Computed properties of PtCu2Ga2 (R3m)

PtCu2Ga2 was built from PtCu2Al2 (R3m; itself made from Cu by substitution) by replacing Al by Ga.

VASP relaxed the cell in PBE, with PBE PAW potentials (Cu, Ga_d, Pt), a 500 eV cutoff, Gaussian smearing of 0.1 eV. A copy was also relaxed with the machine-learned potential PET-OMat-S.

Computing times, on virtual CPUs of a shared server
Method | k-points | One run
PBE (VASP) | 14×14×14 | 2.5 min on 4 CPUs
r2SCAN (VASP) | 14×14×14 | 7.9 min on 12 CPUs
PET-OMat-S | n/a | under 1 s on 1 CPU
One run is the wall time to compute the 5-atom cell from scratch, at fixed geometry with those k-points, plus any analysis of its bands, orbitals and charges, which differs between methods.

The plasma energy is the unscreened one, from the bands' slopes on the Fermi surface, which was sampled on a fine grid of its own, and not on the k-mesh. It is not the plasmon's energy, which is shifted by transitions between bands. Among metals that have been measured, Drude fits to optical data mostly come within 10% of such values for simple and noble metals. They are up to about 40% lower for transition metals and their compounds, and lower still for strongly correlated ones. The mean over directions is a root mean square. Spin-orbit coupling can matter with Pt: in tests on metals with 5d elements, it lowered the plasma energy by 5% typically and 17% at most. The product ρλ of resistivity and mean free path follows from the Fermi surface alone, which was sampled on a fine grid of its own, and not on the k-mesh. It assumes one mean free path λ for all electrons, and gives neither ρ nor λ by itself. The smaller it is, the less resistivity a thin film's or wire's surfaces add. As a guide to real films it is rough: among metals that have been measured, fits to resistivity against thickness match it for some, and are larger for most, at times tenfold. The mean over directions is a harmonic one, and can be far from the value in any one direction: here the values in the basal plane and along c differ by a factor of up to 2.2. Spin-orbit coupling can matter with Pt: in tests on W and Pt, it raised ρλ by 10 to 25%.

data_PtCu2Ga2
_symmetry_space_group_name_H-M 'R3m'
_symmetry_Int_Tables_number 160
_cell_length_a 2.859
_cell_length_b 2.859
_cell_length_c 30.885
_cell_angle_alpha 90
_cell_angle_beta 90
_cell_angle_gamma 120
loop_
_atom_site_label
_atom_site_fract_x
_atom_site_fract_y
_atom_site_fract_z
Ga1 0 0 0.6
Ga2 0 0 0.8012
Cu1 0 0 0.9982
Cu2 0 0 0.2
Pt1 0 0 0.4006

Property | PBE | PET-OMat-S
Formation energy (eV/atom) | −0.120 | −0.118
Volume per atom (Å³) | 14.58 | 14.42
Drude plasma energy (mean over directions), in eV | 6.35 | n/a
Resistivity times mean free path, ρλ (mean over directions), in 10⁻¹⁶ Ω m² | 9.98 | n/a

It has no band gap in PBE.

At 0 K, PET-OMat-S finds no imaginary vibration in a supercell of 80 atoms.